Relaxed structures: CaAg2GeF8

Films of CaAg2GeF8 with (010) faces were cut to different thicknesses. Each has the bulk's composition, and bare surfaces. Indices refer to the conventional cell of the ordered crystal (Cmmm). The in-plane lattice was held at the bulk's, and all atoms relaxed.

The (010) surface of CaAg2GeF8 (Cmmm), 3.8 Å film, relaxed in HSE06:
12
Lattice="7.4461 0 0 0 6.7437 0 0 0 15.5109" pbc="T T F"
F 0 2.052 6.528
F 0 4.692 6.528
Ca 0 0 7.755
F 2.177 0 7.755
F 5.269 0 7.755
Ag 3.723 1.72 7.755
Ge 0 3.372 7.755
F 1.83 3.372 7.755
F 5.616 3.372 7.755
Ag 3.723 5.023 7.755
F 0 2.052 8.982
F 0 4.692 8.982

The (010) surface of CaAg2GeF8 (Cmmm), 3.8 Å film, relaxed in PBEsol:
12
Lattice="7.367 0 0 0 6.6609 0 0 0 15.5109" pbc="T T F"
F 0 2.006 6.518
F 0 4.655 6.518
Ca 0 0 7.755
F 2.174 0 7.755
F 5.193 0 7.755
Ag 3.684 1.722 7.755
Ge 0 3.33 7.755
F 1.851 3.33 7.755
F 5.516 3.33 7.755
Ag 3.684 4.939 7.755
F 0 2.006 8.993
F 0 4.655 8.993

The (010) surface of CaAg2GeF8 (Cmmm), 3.8 Å film, relaxed in r2SCAN:
12
Lattice="7.3969 0 0 0 6.6832 0 0 0 15.5109" pbc="T T F"
F 0 2.025 6.525
F 0 4.658 6.525
Ca 0 0 7.755
F 2.18 0 7.755
F 5.217 0 7.755
Ag 3.698 1.735 7.755
Ge 0 3.342 7.755
F 1.835 3.342 7.755
F 5.562 3.342 7.755
Ag 3.698 4.948 7.755
F 0 2.025 8.986
F 0 4.658 8.986

The (010) surface of CaAg2GeF8 (Cmmm), 7.6 Å film, relaxed in HSE06:
24
Lattice="7.4461 0 0 0 6.7437 0 0 0 19.2949" pbc="T T F"
F 0 2.042 6.371
F 0 4.702 6.371
Ca 0 0 7.541
Ge 0 3.372 7.582
F 1.804 3.372 7.601
F 5.643 3.372 7.601
F 2.155 0 7.723
F 5.291 0 7.723
Ag 3.723 1.723 7.859
Ag 3.723 5.021 7.859
F 0 2.056 8.845
F 0 4.688 8.845
F 3.723 2.056 10.449
F 3.723 4.688 10.449
Ag 0 1.723 11.435
Ag 0 5.021 11.435
F 1.568 0 11.572
F 5.878 0 11.572
F 1.919 3.372 11.694
Ge 3.723 3.372 11.712
F 5.527 3.372 11.694
Ca 3.723 0 11.753
F 3.723 2.042 12.924
F 3.723 4.702 12.924

The (010) surface of CaAg2GeF8 (Cmmm), 7.6 Å film, relaxed in PBEsol:
24
Lattice="7.367 0 0 0 6.6609 0 0 0 19.2949" pbc="T T F"
F 0 1.99 6.389
F 0 4.67 6.389
Ca 0 0 7.603
Ge 0 3.33 7.604
F 1.822 3.33 7.623
F 5.545 3.33 7.623
F 2.154 0 7.777
F 5.213 0 7.777
Ag 3.684 1.727 7.898
Ag 3.684 4.933 7.898
F 0 2.011 8.884
F 0 4.65 8.884
F 3.684 2.011 10.41
F 3.684 4.65 10.41
Ag 0 1.727 11.397
Ag 0 4.933 11.397
F 1.529 0 11.518
F 5.838 0 11.518
Ca 3.684 0 11.692
F 1.862 3.33 11.672
Ge 3.684 3.33 11.691
F 5.505 3.33 11.672
F 3.684 1.99 12.906
F 3.684 4.67 12.906

The (010) surface of CaAg2GeF8 (Cmmm), 7.6 Å film, relaxed in r2SCAN:
24
Lattice="7.3969 0 0 0 6.6832 0 0 0 19.2949" pbc="T T F"
F 0 2.009 6.426
F 0 4.674 6.426
Ca 0 0 7.64
Ge 0 3.342 7.631
F 1.807 3.342 7.654
F 5.59 3.342 7.654
F 2.159 0 7.809
F 5.238 0 7.809
Ag 3.698 1.743 7.895
Ag 3.698 4.94 7.895
F 0 2.033 8.906
F 0 4.65 8.906
F 3.698 2.033 10.389
F 3.698 4.65 10.389
Ag 0 1.743 11.4
Ag 0 4.94 11.4
F 1.539 0 11.486
F 5.858 0 11.486
F 1.892 3.342 11.641
F 5.505 3.342 11.641
Ca 3.698 0 11.655
Ge 3.698 3.342 11.664
F 3.698 2.009 12.869
F 3.698 4.674 12.869

The (010) surface of CaAg2GeF8 (Cmmm), 11.4 Å film, relaxed in HSE06:
36
Lattice="7.4461 0 0 0 6.7437 0 0 0 23.0788" pbc="T T F"
F 0 2.04 6.383
F 0 4.703 6.383
Ca 0 0 7.58
Ge 0 3.372 7.594
F 1.807 3.372 7.598
F 5.639 3.372 7.598
F 2.164 0 7.662
F 5.282 0 7.662
Ag 3.723 1.73 7.689
Ag 3.723 5.013 7.689
F 0 2.058 8.854
F 0 4.686 8.854
F 3.723 2.045 10.298
F 3.723 4.699 10.298
F 1.572 0 11.539
Ca 3.723 0 11.539
F 5.874 0 11.539
Ag 0 1.74 11.539
F 1.939 3.372 11.539
Ge 3.723 3.372 11.539
F 5.507 3.372 11.539
Ag 0 5.004 11.539
F 3.723 2.045 12.781
F 3.723 4.699 12.781
F 0 2.058 14.225
F 0 4.686 14.225
F 2.164 0 15.417
F 5.282 0 15.417
Ag 3.723 1.73 15.389
Ag 3.723 5.013 15.389
Ca 0 0 15.499
Ge 0 3.372 15.485
F 1.807 3.372 15.481
F 5.639 3.372 15.481
F 0 2.04 16.696
F 0 4.703 16.696

The (010) surface of CaAg2GeF8 (Cmmm), 11.4 Å film, relaxed in PBEsol:
36
Lattice="7.367 0 0 0 6.6609 0 0 0 23.0788" pbc="T T F"
F 0 1.992 6.462
F 0 4.669 6.462
Ca 0 0 7.686
F 2.161 0 7.732
F 5.206 0 7.732
Ge 0 3.33 7.679
F 1.824 3.33 7.686
F 5.543 3.33 7.686
Ag 3.684 1.731 7.758
Ag 3.684 4.93 7.758
F 0 2.011 8.955
F 0 4.65 8.955
F 3.684 1.995 10.287
F 3.684 4.666 10.287
F 1.535 0 11.539
Ca 3.684 0 11.539
F 5.832 0 11.539
Ag 0 1.743 11.539
F 1.884 3.33 11.539
Ge 3.684 3.33 11.539
F 5.483 3.33 11.539
Ag 0 4.917 11.539
F 3.684 1.995 12.792
F 3.684 4.666 12.792
F 0 2.011 14.123
F 0 4.65 14.123
F 2.161 0 15.347
F 5.206 0 15.347
Ag 3.684 1.731 15.32
Ag 3.684 4.93 15.32
Ca 0 0 15.393
Ge 0 3.33 15.4
F 1.824 3.33 15.393
F 5.543 3.33 15.393
F 0 1.992 16.617
F 0 4.669 16.617

The (010) surface of CaAg2GeF8 (Cmmm), 11.4 Å film, relaxed in r2SCAN:
36
Lattice="7.3969 0 0 0 6.6832 0 0 0 23.0788" pbc="T T F"
F 0 2.008 6.523
F 0 4.675 6.523
Ge 0 3.342 7.728
F 1.809 3.342 7.74
F 5.588 3.342 7.74
Ca 0 0 7.758
F 2.167 0 7.81
F 5.23 0 7.81
Ag 3.698 1.747 7.785
Ag 3.698 4.937 7.785
F 0 2.035 9.001
F 0 4.649 9.001
F 3.698 2.017 10.294
F 3.698 4.666 10.294
F 1.546 0 11.539
Ca 3.698 0 11.539
F 5.851 0 11.539
Ag 0 1.76 11.539
F 1.915 3.342 11.539
Ge 3.698 3.342 11.539
F 5.482 3.342 11.539
Ag 0 4.923 11.539
F 3.698 2.017 12.785
F 3.698 4.666 12.785
F 0 2.035 14.078
F 0 4.649 14.078
Ca 0 0 15.32
F 2.167 0 15.268
F 5.23 0 15.268
Ag 3.698 1.747 15.294
F 1.809 3.342 15.339
F 5.588 3.342 15.339
Ag 3.698 4.937 15.294
Ge 0 3.342 15.351
F 0 2.008 16.555
F 0 4.675 16.555
